Relaxed structures: MgZnO2

The amount of Mn in MgZnO2 was varied, by putting it in place of one Zn atom (site 3 of 3) in cells of 36 and 24 atoms. In each cell the atoms and the lattice relaxed.

Mn substituting for Zn (site 3 of 3) in MgZnO2 (P3m1), 11.1% Mn, spin-polarized, relaxed in PBEsol:
{"group": "P31m", "cell": {"a": 5.661, "c": 15.43}, "sites": [["Mg", "1a", 0, 0, 0.1641], ["Mg", "2b", "1/3", "2/3", 0.1653], ["Mg", "3c", 0, 0.6652, 0.6634], ["Mg", "3c", 0, 0.6672, 0.3315], ["Mn", "1a", 0, 0, 0.833], ["O", "1a", 0, 0, 0.2929], ["O", "1a", 0, 0, 0.6287], ["O", "1a", 0, 0, 0.9652], ["O", "2b", "1/3", "2/3", 0.2938], ["O", "2b", "1/3", "2/3", 0.6271], ["O", "2b", "1/3", "2/3", 0.9621], ["O", "3c", 0, 0.6596, 0.7925], ["O", "3c", 0, 0.6656, 0.1296], ["O", "3c", 0, 0.6674, 0.4605], ["Zn", "1a", 0, 0, 0.5003], ["Zn", "2b", "1/3", "2/3", 0.4993], ["Zn", "2b", "1/3", "2/3", 0.833], ["Zn", "3c", 0, 0.6651, 0.0013]]}

Mn substituting for Zn (site 3 of 3) in MgZnO2 (P3m1), 16.7% Mn, spin-polarized, relaxed in PBEsol:
24
Lattice="3.2728 0 0 -1.6364 2.8343 0 0 0 30.8992" pbc="T T T"
Zn 1.636 0.945 0
O 1.636 0.945 1.985
Mg 0 0 2.515
O 0 0 4.504
Mg 1.636 0.945 5.074
O 1.636 0.945 7.071
Zn 0 0 7.655
O 0 0 9.64
Mg 1.636 0.945 10.169
O 1.636 0.945 12.172
Mn 0 0 12.871
O 0 0 14.904
Zn 1.636 0.945 15.515
O 1.636 0.945 17.483
Mg 0 0 18.044
O 0 0 20.021
Mg 1.636 0.945 20.622
O 1.636 0.945 22.605
Zn 0 0 23.218
O 0 0 25.188
Mg 1.636 0.945 25.745
O 1.636 0.945 27.734
Zn 0 0 28.335
O 0 0 30.323
